Relaxed structures from a DFT study of P on O's site in Ga2O3 (R-3c)

They can include metastable forms, forms that only their symmetry keeps from distorting, and reference structures, such as a clean host or a free molecule. Many lattices were held, and may come from another functional.

A supercell with the defect (32 Ga, 47 O and 1 P atoms, charge -1), relaxed in r2SCAN:
80
Lattice="-4.9964 -8.6539 0 -9.9927 0 0 -4.9964 -2.8846 -8.9768" pbc="T T T"
Ga -14.978 -8.658 -8.69
Ga -10.002 -8.612 -8.702
Ga -12.489 -4.319 -8.665
Ga -7.49 -4.32 -8.708
O -9.039 -10.036 -7.987
O -13.994 -10.096 -7.862
O -11.744 -8.767 -7.884
O -14.237 -7.102 -7.861
O -9.23 -7.052 -7.865
O -6.519 -5.767 -7.891
O -14.263 -4.52 -7.945
O -9.216 -4.455 -7.873
O -11.656 -2.744 -7.941
O -6.741 -2.746 -7.878
O -16.714 -8.729 -7.841
O -11.512 -5.757 -7.831
Ga -5.01 -2.85 -7.14
Ga -12.5 -7.224 -7.034
Ga -7.493 -7.137 -7.024
Ga -9.968 -2.901 -7.035
Ga -9.965 -5.803 -6.453
Ga -12.502 -10.092 -6.432
Ga -17.321 -9.882 -6.43
Ga -14.99 -5.749 -6.443
O -15.61 -10.191 -5.625
O -10.829 -10.151 -5.61
O -13.244 -8.541 -5.604
O -8.261 -8.407 -5.612
O -15.961 -7.206 -5.609
O -10.965 -7.217 -5.61
O -13.256 -6.02 -5.612
O -8.245 -5.887 -5.617
O -5.835 -4.274 -5.615
O -10.613 -4.237 -5.597
P -13.41 -2.884 -5.606
O -8.456 -2.884 -5.61
Ga -9.994 -8.675 -4.779
Ga -14.963 -8.621 -4.768
Ga -12.324 -4.545 -4.797
Ga -7.505 -4.331 -4.79
Ga -12.491 -7.286 -4.196
Ga -7.504 -7.199 -4.188
Ga -9.968 -2.867 -4.185
Ga -5.008 -2.917 -4.075
O -6.516 -8.664 -3.391
O -14.225 -7.367 -3.355
O -9.239 -7.316 -3.36
O -11.721 -5.689 -3.379
O -8.997 -4.325 -3.361
O -11.516 -8.656 -3.331
O -6.75 -5.651 -3.337
O -11.653 -3.02 -3.277
O -6.739 -3.019 -3.343
O -9.219 -1.31 -3.347
O -4.272 -1.244 -3.274
O -4.044 -4.387 -3.234
Ga -2.497 -1.448 -2.555
Ga -9.982 -5.763 -2.532
Ga -5.008 -5.81 -2.518
Ga -7.491 -1.448 -2.513
Ga -12.514 -4.317 -1.952
Ga -14.992 -8.671 -1.949
Ga -9.99 -8.639 -1.922
Ga -7.49 -4.338 -1.948
O -5.774 -7.09 -1.163
O -13.255 -8.802 -1.123
O -8.243 -8.765 -1.11
O -10.759 -7.067 -1.119
O -13.448 -5.769 -1.121
O -8.481 -5.769 -1.122
O -10.756 -4.474 -1.126
O -5.772 -4.451 -1.082
O -8.244 -2.776 -1.136
O -3.264 -2.739 -1.122
O -10.983 -1.435 -1.126
O -5.987 -1.448 -1.115
Ga -12.515 -7.221 -0.294
Ga -7.49 -7.201 -0.296
Ga -9.989 -2.898 -0.321
Ga -4.999 -2.867 -0.295

A supercell with the defect (64 Ga, 95 O and 1 P atoms, charge -1), relaxed in r2SCAN:
160
Lattice="9.9927 -5.7693 -4.4884 0 11.5386 -4.4884 9.9927 5.7693 4.4884" pbc="T T T"
Ga 9.975 5.817 -7.148
Ga 9.976 2.903 -6.442
Ga 7.466 7.234 -6.434
Ga 12.662 7.423 -6.436
O 8.998 1.435 -5.61
O 11.723 2.631 -5.613
O 9.138 4.375 -5.603
O 6.496 5.769 -5.611
P 11.563 5.769 -5.61
O 4.239 7.082 -5.603
O 14.376 7.125 -5.624
O 9.138 7.164 -5.619
O 6.706 8.809 -5.628
O 11.724 8.906 -5.608
O 14.021 10.109 -5.599
Ga 9.981 0.008 -4.789
Ga 12.662 4.114 -4.786
Ga 7.466 4.305 -4.787
Ga 9.976 8.636 -4.779
Ga 4.985 8.668 -4.793
Ga 15.034 8.691 -4.758
Ga 9.964 -2.846 -4.232
Ga 7.48 1.437 -4.187
Ga 12.465 1.373 -4.201
Ga 5.001 5.775 -4.198
Ga 15.014 5.785 -4.182
Ga 2.499 10.109 -4.188
Ga 7.5 10.098 -4.206
Ga 12.484 10.107 -4.185
Ga 17.509 10.087 -4.201
Ga 9.976 5.722 -4.07
O 10.946 -4.26 -3.518
O 0.722 9.905 -3.458
O 3.334 11.679 -3.459
O 8.223 -2.991 -3.407
O 13.259 -2.953 -3.363
O 10.736 -1.293 -3.374
O 8.464 0 -3.366
O 13.488 0 -3.366
O 5.744 1.307 -3.359
O 10.736 1.293 -3.359
O 3.268 3.022 -3.372
O 13.259 2.953 -3.37
O 5.974 4.329 -3.369
O 15.983 4.322 -3.358
O 3.264 5.64 -3.369
O 18.246 5.637 -3.361
O 5.772 7.339 -3.372
O 13.476 8.65 -3.371
O 18.457 8.631 -3.383
O 3.482 8.658 -3.361
O 5.769 9.957 -3.383
O 10.748 9.992 -3.365
O 15.765 9.968 -3.361
O 8.253 11.67 -3.372
O 13.256 11.668 -3.364
O 18.233 11.676 -3.396
O 10.977 12.978 -3.353
O 15.967 12.979 -3.364
O 8.224 2.991 -3.326
O 8.24 5.632 -3.337
O 13.327 5.629 -3.273
O 10.715 7.403 -3.274
O 15.762 7.351 -3.35
O 8.465 8.676 -3.35
O 10.946 4.259 -3.214
Ga 5.022 11.522 -2.551
Ga 7.48 -1.437 -2.546
Ga 12.465 -1.374 -2.531
Ga 9.963 2.845 -2.5
Ga 4.997 2.883 -2.543
Ga 15 2.881 -2.526
Ga 2.491 7.201 -2.548
Ga 7.516 7.221 -2.532
Ga 12.492 7.199 -2.544
Ga 17.493 7.21 -2.527
Ga 9.99 11.542 -2.54
Ga 14.994 11.532 -2.535
Ga 2.511 4.317 -1.962
Ga 17.484 4.329 -1.956
Ga 5.042 8.616 -1.975
Ga 4.983 0.011 -1.945
Ga 9.981 -0.008 -1.944
Ga 15.003 -0.002 -1.946
Ga 7.493 4.32 -1.937
Ga 12.459 4.328 -1.933
Ga 14.978 8.64 -1.94
Ga 10.007 8.664 -1.929
Ga 7.501 12.986 -1.948
Ga 12.494 12.974 -1.947
O 1.523 2.896 -1.172
O 4.011 -1.446 -1.143
O 8.998 -1.435 -1.122
O 6.726 -0.118 -1.128
O 11.735 -0.084 -1.131
O 16.732 -0.127 -1.123
O 4.224 1.594 -1.13
O 9.233 1.562 -1.11
O 14.241 1.565 -1.122
O 6.507 2.882 -1.116
O 11.515 2.873 -1.072
O 16.499 2.886 -1.128
O 4.249 4.204 -1.123
O 9.207 4.187 -1.073
O 14.216 4.175 -1.114
O 19.225 4.207 -1.134
O 1.742 5.853 -1.113
O 6.74 5.896 -1.121
O 11.73 5.91 -1.103
O 16.719 5.887 -1.117
O 4.028 7.199 -1.134
O 9.011 7.212 -1.105
O 14.004 7.215 -1.101
O 6.761 8.508 -1.119
O 11.749 8.536 -1.102
O 16.699 8.499 -1.104
O 4.383 10.183 -1.109
O 9.242 10.229 -1.116
O 14.231 10.226 -1.13
O 6.555 11.538 -1.122
O 11.516 11.538 -1.122
O 9.242 12.847 -1.129
O 11.749 14.541 -1.142
O 6.761 14.568 -1.126
Ga 2.466 1.44 -0.311
Ga 7.492 1.44 -0.288
Ga 17.486 1.448 -0.307
Ga 12.503 1.452 -0.283
Ga 5.01 5.771 -0.299
Ga 9.99 5.763 -0.29
Ga 14.976 5.758 -0.299
Ga 7.501 10.091 -0.296
Ga 12.494 10.103 -0.297
Ga 10.007 14.412 -0.315
Ga 5.008 2.888 0.281
Ga 10.001 2.884 0.314
Ga 14.99 2.886 0.299
Ga 7.504 7.211 0.298
Ga 12.491 7.218 0.295
Ga 9.99 11.535 0.296
O 5.99 1.446 1.113
O 8.257 2.749 1.128
O 13.26 2.747 1.128
O 5.762 4.457 1.121
O 10.751 4.458 1.127
O 15.736 4.462 1.114
O 8.476 5.769 1.122
O 13.468 5.769 1.122
O 5.762 7.081 1.123
O 10.752 7.08 1.117
O 8.257 8.789 1.116
O 10.977 10.098 1.109
O 10.748 13.085 1.12
Ga 7.504 4.327 1.946
Ga 12.491 4.32 1.95
Ga 10.001 8.655 1.931
Ga 9.99 5.775 2.535
O 9.011 4.327 3.349
O 11.729 5.628 3.347
O 9.207 7.351 3.318

A supercell with the defect (32 Ga, 47 O and 1 P atoms, charge -1), relaxed in HSE06:
80
Lattice="-4.9859 -8.6358 0 -9.9717 0 0 -4.9859 -2.8786 -8.9693" pbc="T T T"
Ga -14.95 -8.643 -8.679
Ga -9.984 -8.591 -8.691
Ga -12.464 -4.312 -8.652
Ga -7.476 -4.312 -8.698
O -9.027 -10.014 -7.987
O -13.969 -10.076 -7.853
O -11.721 -8.747 -7.88
O -14.209 -7.092 -7.856
O -9.211 -7.039 -7.857
O -6.51 -5.755 -7.885
O -14.233 -4.513 -7.941
O -9.197 -4.444 -7.869
O -11.635 -2.744 -7.931
O -6.725 -2.744 -7.873
O -16.68 -8.712 -7.828
O -11.492 -5.747 -7.825
Ga -5.001 -2.841 -7.146
Ga -12.477 -7.21 -7.034
Ga -7.478 -7.119 -7.021
Ga -9.949 -2.898 -7.035
Ga -12.478 -10.071 -6.419
Ga -17.281 -9.857 -6.418
Ga -9.945 -5.795 -6.445
Ga -14.96 -5.734 -6.432
O -15.58 -10.168 -5.615
O -10.81 -10.124 -5.611
O -13.219 -8.525 -5.599
O -8.245 -8.39 -5.602
O -15.926 -7.191 -5.605
O -10.941 -7.204 -5.606
O -13.229 -6.008 -5.612
O -8.232 -5.874 -5.613
O -5.826 -4.273 -5.604
O -10.594 -4.232 -5.597
P -13.392 -2.878 -5.601
O -8.438 -2.879 -5.605
Ga -9.974 -8.661 -4.781
Ga -14.933 -8.6 -4.767
Ga -12.295 -4.541 -4.8
Ga -7.492 -4.324 -4.793
Ga -12.464 -7.275 -4.191
Ga -7.492 -7.184 -4.179
Ga -9.95 -2.86 -4.176
Ga -5.001 -2.916 -4.061
O -6.507 -8.645 -3.388
O -14.195 -7.351 -3.355
O -9.222 -7.297 -3.356
O -11.697 -5.677 -3.384
O -8.983 -4.317 -3.36
O -11.496 -8.639 -3.329
O -6.737 -5.642 -3.332
O -11.633 -3.01 -3.278
O -6.725 -3.01 -3.339
O -9.199 -1.31 -3.343
O -4.263 -1.24 -3.269
O -4.042 -4.381 -3.225
Ga -2.493 -1.445 -2.559
Ga -4.999 -5.802 -2.52
Ga -9.964 -5.75 -2.533
Ga -7.477 -1.446 -2.513
Ga -14.962 -8.656 -1.944
Ga -9.969 -8.621 -1.917
Ga -12.494 -4.307 -1.948
Ga -7.476 -4.331 -1.943
O -5.764 -7.079 -1.166
O -13.231 -8.784 -1.122
O -8.228 -8.743 -1.107
O -10.741 -7.056 -1.116
O -13.417 -5.757 -1.121
O -8.464 -5.758 -1.121
O -10.738 -4.463 -1.127
O -5.762 -4.439 -1.078
O -8.229 -2.775 -1.137
O -3.261 -2.735 -1.121
O -10.96 -1.434 -1.126
O -5.974 -1.445 -1.113
Ga -12.494 -7.209 -0.297
Ga -7.476 -7.185 -0.3
Ga -9.969 -2.894 -0.325
Ga -4.99 -2.859 -0.299

A supercell with the defect (32 Ga, 47 O and 1 P atoms, charge -1), relaxed in PBEsol:
80
Lattice="-5.0039 -8.667 0 -10.0078 0 0 -5.0039 -2.889 -8.9679" pbc="T T T"
Ga -15.002 -8.672 -8.673
Ga -10.018 -8.625 -8.685
Ga -7.504 -4.327 -8.693
Ga -12.51 -4.326 -8.644
O -9.05 -10.049 -7.975
O -14.015 -10.113 -7.854
O -11.764 -8.783 -7.877
O -14.262 -7.111 -7.854
O -9.247 -7.06 -7.858
O -6.528 -5.775 -7.885
O -14.287 -4.529 -7.936
O -9.232 -4.463 -7.866
O -11.68 -2.747 -7.928
O -6.755 -2.749 -7.871
O -16.742 -8.743 -7.834
O -11.529 -5.768 -7.823
Ga -5.025 -2.852 -7.14
Ga -12.521 -7.236 -7.036
Ga -7.505 -7.146 -7.026
Ga -9.985 -2.907 -7.036
Ga -12.524 -10.107 -6.416
Ga -17.349 -9.897 -6.423
Ga -15.013 -5.755 -6.428
Ga -9.982 -5.815 -6.438
O -15.636 -10.21 -5.619
O -10.845 -10.173 -5.606
O -13.266 -8.553 -5.599
O -8.274 -8.419 -5.605
O -15.988 -7.215 -5.603
O -10.985 -7.232 -5.605
O -13.276 -6.033 -5.609
O -8.259 -5.899 -5.611
O -5.843 -4.276 -5.609
O -10.632 -4.243 -5.592
P -13.439 -2.887 -5.597
O -8.473 -2.889 -5.604
Ga -10.009 -8.693 -4.783
Ga -14.988 -8.633 -4.772
Ga -12.345 -4.555 -4.796
Ga -7.519 -4.34 -4.795
Ga -12.51 -7.301 -4.185
Ga -7.517 -7.21 -4.176
Ga -9.986 -2.871 -4.173
Ga -5.023 -2.925 -4.061
O -6.526 -8.677 -3.389
O -14.249 -7.381 -3.352
O -9.256 -7.329 -3.357
O -11.742 -5.698 -3.375
O -9.011 -4.332 -3.359
O -11.532 -8.672 -3.328
O -6.763 -5.657 -3.333
O -11.678 -3.026 -3.279
O -6.753 -3.025 -3.339
O -9.236 -1.311 -3.343
O -4.283 -1.243 -3.27
O -4.047 -4.399 -3.235
Ga -2.504 -1.451 -2.565
Ga -9.999 -5.772 -2.538
Ga -5.017 -5.82 -2.524
Ga -7.505 -1.451 -2.516
Ga -15.017 -8.686 -1.939
Ga -10.005 -8.652 -1.911
Ga -12.536 -4.324 -1.943
Ga -7.503 -4.346 -1.937
O -5.782 -7.101 -1.162
O -13.277 -8.818 -1.119
O -8.254 -8.78 -1.109
O -10.777 -7.078 -1.117
O -13.471 -5.778 -1.12
O -8.498 -5.779 -1.12
O -10.773 -4.484 -1.127
O -5.78 -4.46 -1.081
O -8.256 -2.78 -1.134
O -3.271 -2.743 -1.124
O -11.004 -1.439 -1.126
O -6 -1.449 -1.112
Ga -12.537 -7.233 -0.303
Ga -7.503 -7.212 -0.305
Ga -10.005 -2.904 -0.33
Ga -5.009 -2.871 -0.303
